Relaxed structures: BaCaHfZrO6

In BaCaHfZrO6, every Ca atom was replaced by Mg, Sr or Pb. Each began in the structure of BaCaHfZrO6, and the atoms and the lattice relaxed within its symmetry.

BaSrHfZrO6 (Pmmm), held on the lattice of BaCaHfZrO6, relaxed in PBEsol (VASP):
{"group": "Pmmm", "cell": {"a": 4.123, "b": 5.837, "c": 5.842}, "sites": [["Ba", "1c", 0, 0, 0.5], ["Hf", "1b", 0.5, 0, 0], ["O", "1a", 0, 0, 0], ["O", "1g", 0, 0.5, 0.5], ["O", "4v", 0.5, 0.2519, 0.2455], ["Sr", "1e", 0, 0.5, 0], ["Zr", "1h", 0.5, 0.5, 0.5]]}
